Relaxed structures: AsSe

Hydrostatic pressure was applied to AsSe. The atoms and the lattice relaxed at each pressure.

AsSe (P21/c), relaxed in r2SCAN+D3(BJ) (VASP):
{"group": "P2_1/c", "cell": {"a": 6.748, "b": 13.848, "c": 10.009, "beta": 113.57}, "sites": [["As", "4e", 0.0654, 0.1395, 0.427], ["As", "4e", 0.1427, 0.0183, 0.8869], ["As", "4e", 0.1649, 0.661, 0.464], ["As", "4e", 0.3495, 0.6313, 0.1753], ["Se", "4e", 0.1164, 0.2316, 0.2416], ["Se", "4e", 0.1536, 0.5108, 0.847], ["Se", "4e", 0.4109, 0.0245, 0.7878], ["Se", "4e", 0.446, 0.7188, 0.3982]]}

AsSe (P21/c), relaxed in rev-vdW-DF2 (VASP):
{"group": "P2_1/c", "cell": {"a": 6.68, "b": 13.77, "c": 9.868, "beta": 113.58}, "sites": [["As", "4e", 0.0681, 0.1375, 0.4354], ["As", "4e", 0.15, 0.0216, 0.8932], ["As", "4e", 0.1624, 0.6615, 0.4683], ["As", "4e", 0.3555, 0.633, 0.1715], ["Se", "4e", 0.1259, 0.2325, 0.2457], ["Se", "4e", 0.1564, 0.5159, 0.8497], ["Se", "4e", 0.4248, 0.0263, 0.7895], ["Se", "4e", 0.451, 0.7228, 0.4014]]}

AsSe (P21/c), at 2 GPa, relaxed in r2SCAN+D3(BJ) (VASP):
{"group": "P2_1/c", "cell": {"a": 6.532, "b": 13.398, "c": 9.664, "beta": 113.44}, "sites": [["As", "4e", 0.0727, 0.1375, 0.433], ["As", "4e", 0.1469, 0.0222, 0.8953], ["As", "4e", 0.1623, 0.6623, 0.4702], ["As", "4e", 0.3517, 0.6323, 0.171], ["Se", "4e", 0.1279, 0.2341, 0.2432], ["Se", "4e", 0.1622, 0.517, 0.8469], ["Se", "4e", 0.4206, 0.0283, 0.7894], ["Se", "4e", 0.45, 0.7239, 0.4004]]}

AsSe (P21/c), at 2 GPa, relaxed in rev-vdW-DF2 (VASP):
{"group": "P2_1/c", "cell": {"a": 6.487, "b": 13.362, "c": 9.577, "beta": 113.48}, "sites": [["As", "4e", 0.0765, 0.1357, 0.4406], ["As", "4e", 0.1541, 0.0258, 0.9013], ["As", "4e", 0.1589, 0.662, 0.4744], ["As", "4e", 0.3557, 0.6343, 0.1671], ["Se", "4e", 0.1369, 0.2348, 0.2465], ["Se", "4e", 0.1658, 0.5215, 0.8493], ["Se", "4e", 0.4327, 0.0297, 0.7902], ["Se", "4e", 0.4536, 0.7272, 0.4036]]}

AsSe (P21/c), at 4 GPa, relaxed in r2SCAN+D3(BJ) (VASP):
{"group": "P2_1/c", "cell": {"a": 6.411, "b": 13.138, "c": 9.452, "beta": 113.39}, "sites": [["As", "4e", 0.0772, 0.1358, 0.4365], ["As", "4e", 0.1508, 0.0247, 0.9013], ["As", "4e", 0.1606, 0.6627, 0.4745], ["As", "4e", 0.3521, 0.633, 0.1681], ["Se", "4e", 0.1346, 0.235, 0.2439], ["Se", "4e", 0.1667, 0.5209, 0.8462], ["Se", "4e", 0.4261, 0.0304, 0.7901], ["Se", "4e", 0.4516, 0.7267, 0.4018]]}

AsSe (P21/c), at 4 GPa, relaxed in rev-vdW-DF2 (VASP):
{"group": "P2_1/c", "cell": {"a": 6.375, "b": 13.125, "c": 9.392, "beta": 113.39}, "sites": [["As", "4e", 0.0806, 0.1341, 0.4441], ["As", "4e", 0.1573, 0.6623, 0.4782], ["As", "4e", 0.1582, 0.0282, 0.9073], ["As", "4e", 0.3562, 0.6347, 0.1639], ["Se", "4e", 0.1421, 0.2362, 0.2474], ["Se", "4e", 0.1704, 0.5247, 0.8483], ["Se", "4e", 0.4374, 0.0319, 0.7903], ["Se", "4e", 0.4557, 0.7294, 0.4044]]}

AsSe (P21/c), at 6 GPa, relaxed in r2SCAN+D3(BJ) (VASP):
{"group": "P2_1/c", "cell": {"a": 6.322, "b": 12.958, "c": 9.298, "beta": 113.46}, "sites": [["As", "4e", 0.0811, 0.1348, 0.4395], ["As", "4e", 0.1534, 0.0265, 0.9056], ["As", "4e", 0.1596, 0.6628, 0.4777], ["As", "4e", 0.3517, 0.6335, 0.1657], ["Se", "4e", 0.1392, 0.236, 0.2444], ["Se", "4e", 0.1714, 0.5232, 0.8462], ["Se", "4e", 0.4293, 0.0318, 0.7903], ["Se", "4e", 0.4531, 0.7285, 0.4029]]}

AsSe (P21/c), at 6 GPa, relaxed in rev-vdW-DF2 (VASP):
{"group": "P2_1/c", "cell": {"a": 6.289, "b": 12.956, "c": 9.267, "beta": 113.46}, "sites": [["As", "4e", 0.0837, 0.1334, 0.447], ["As", "4e", 0.1568, 0.6624, 0.4806], ["As", "4e", 0.1601, 0.0299, 0.9109], ["As", "4e", 0.3566, 0.635, 0.1613], ["Se", "4e", 0.1447, 0.2377, 0.2484], ["Se", "4e", 0.1758, 0.5262, 0.8484], ["Se", "4e", 0.4397, 0.0334, 0.7902], ["Se", "4e", 0.458, 0.7306, 0.4049]]}
